Relaxed structures: GeTi3O8

In GeTi3O8, every Ge atom was replaced by Sn or Hf. Each began in the structure of GeTi3O8, and the atoms and the lattice relaxed within its symmetry.

SnTi3O8 (Cmmm), relaxed in PBEsol (VASP):
{"group": "Cmmm", "cell": {"a": 6.562, "b": 6.567, "c": 6.029}, "sites": [["O", "4g", 0.1946, 0.5, 0], ["O", "4h", 0.1871, 0.5, 0.5], ["O", "8n", 0, 0.2005, 0.2369], ["Sn", "2d", 0, 0, 0.5], ["Ti", "2a", 0, 0, 0], ["Ti", "4l", 0, 0.5, 0.2445]]}

HfTi3O8 (Cmmm), held on the lattice of GeTi3O8, relaxed in PBEsol (VASP):
{"group": "Cmmm", "cell": {"a": 6.433, "b": 6.443, "c": 5.87}, "sites": [["Hf", "2d", 0, 0, 0.5], ["O", "4g", 0.1977, 0.5, 0], ["O", "4h", 0.1883, 0.5, 0.5], ["O", "8n", 0, 0.2023, 0.237], ["Ti", "2a", 0, 0, 0], ["Ti", "4l", 0, 0.5, 0.2454]]}
